Relaxed structures: GeSi5N8

In GeSi5N8, one N atom in 24 (site 1 of 8) was replaced by C, O or S. All runs used one cell of 42 atoms, in which the atoms and the lattice relaxed.

C substituting for N (site 1 of 8) in GeSi5N8 (Pm), 1 in 24, spin-polarized, relaxed in LDA (GPAW):
42
Lattice="-7.6946 0 -0.0047 3.8432 0 -6.6933 0 -8.7693 0" pbc="T T T"
N 1.422 -5.841 -6.586
N 1.422 -2.929 -6.586
N 1.525 0 -6.552
Ge 1.39 -7.301 -5.533
Ge 1.394 -4.385 -5.529
Ge 1.39 -1.468 -5.533
Si -1.634 -7.303 -5.145
Si -1.631 -4.385 -5.145
Si -1.634 -1.466 -5.145
N -2.466 -5.841 -4.682
N -2.466 -2.928 -4.682
N -2.468 0 -4.749
N -4.84 -7.293 -4.445
N -0.059 -7.306 -4.422
N -4.842 -4.385 -4.412
N -0.057 -4.385 -4.42
N -4.84 -1.477 -4.445
N -0.059 -1.463 -4.422
Si -4.046 -5.849 -3.955
Si -4.046 -2.92 -3.955
Si -4.042 0 -4.012
Si 0.214 -7.302 -2.711
Si 0.214 -4.385 -2.709
Si 0.214 -1.467 -2.711
N -3.852 -5.878 -2.226
N 1.042 -5.842 -2.207
N -3.852 -2.891 -2.226
N 1.042 -2.927 -2.207
C -3.854 0 -2.223
N 0.983 0 -2.176
N -1.377 -7.291 -2.03
N -1.401 -4.385 -2.043
N -1.377 -1.478 -2.03
Si -2.231 -5.848 -1.597
Si -2.231 -2.921 -1.597
Si -2.179 0 -1.567
Si -5.246 -5.849 -1.165
Si -5.246 -2.921 -1.165
Si -5.302 0 -1.139
N -5.294 -7.293 -0.187
N -5.266 -4.385 -0.2
N -5.294 -1.477 -0.187

O substituting for N (site 1 of 8) in GeSi5N8 (Pm), 1 in 24, relaxed in LDA (GPAW):
42
Lattice="-7.6487 0 0.003 3.8269 0 -6.6836 0 -8.8137 0" pbc="T T T"
N 1.446 -5.87 -6.573
N 1.446 -2.944 -6.573
N 1.358 0 -6.601
Ge 1.388 -7.343 -5.533
Ge 1.399 -4.407 -5.526
Ge 1.388 -1.47 -5.533
Si -1.617 -7.338 -5.13
Si -1.623 -4.407 -5.141
Si -1.617 -1.475 -5.13
N -2.453 -5.875 -4.699
N -2.453 -2.938 -4.699
N -2.442 0 -4.683
N -4.804 -7.355 -4.372
N -0.055 -7.35 -4.408
N -4.805 -4.407 -4.383
N -0.053 -4.407 -4.418
N -4.804 -1.458 -4.372
N -0.055 -1.463 -4.408
Si -4.01 0 -3.991
Si -4.008 -5.875 -3.932
Si -4.008 -2.938 -3.932
Si 0.22 -7.34 -2.71
Si 0.219 -4.407 -2.713
Si 0.22 -1.473 -2.71
N -3.824 -5.904 -2.213
N 1.024 -5.877 -2.192
N -3.824 -2.91 -2.213
N 1.024 -2.937 -2.192
O -3.824 0 -2.214
N 1.043 0 -2.196
N -1.386 -4.407 -2.051
N -1.396 -7.347 -2.044
N -1.396 -1.467 -2.044
Si -2.219 -5.862 -1.587
Si -2.219 -2.952 -1.587
Si -2.163 0 -1.578
Si -5.208 -5.867 -1.16
Si -5.208 -2.947 -1.16
Si -5.262 0 -1.099
N -5.23 -7.342 -0.197
N -5.235 -4.407 -0.198
N -5.23 -1.471 -0.197

S substituting for N (site 1 of 8) in GeSi5N8 (Pm), 1 in 24, relaxed in LDA (GPAW) (doubtful):
42
Lattice="-7.7634 0 0.0075 3.8882 0 -6.7507 0 -8.8303 0" pbc="T T T"
N 1.35 -5.875 -6.659
N 1.35 -2.955 -6.659
N 1.514 0 -6.571
Ge 1.38 -7.32 -5.585
Ge 1.406 -4.415 -5.581
Ge 1.38 -1.51 -5.585
Si -1.631 -7.317 -5.157
Si -1.628 -4.415 -5.177
Si -1.631 -1.513 -5.157
N -2.444 0 -4.818
N -2.459 -5.871 -4.676
N -2.459 -2.959 -4.676
N -4.844 -7.318 -4.562
N -4.844 -1.512 -4.562
N -4.856 -4.415 -4.478
N -0.055 -7.358 -4.444
N -0.051 -4.415 -4.448
N -0.055 -1.473 -4.444
Si -4.077 0 -4.312
Si -4.059 -5.871 -3.979
Si -4.059 -2.959 -3.979
Si 0.237 -7.318 -2.74
Si 0.222 -4.415 -2.733
Si 0.237 -1.513 -2.74
N 1.087 -5.873 -2.253
N 1.087 -2.957 -2.253
N -3.882 -5.881 -2.248
N -3.882 -2.949 -2.248
S -3.888 0 -2.226
N 0.961 0 -2.193
N -1.325 -7.311 -1.986
N -1.387 -4.415 -2.03
N -1.325 -1.519 -1.986
Si -2.264 -5.871 -1.603
Si -2.264 -2.959 -1.603
Si -1.946 0 -1.455
Si -5.272 -5.868 -1.174
Si -5.272 -2.962 -1.174
Si -5.588 0 -0.956
N -5.407 -7.306 -0.154
N -5.331 -4.415 -0.188
N -5.407 -1.524 -0.154
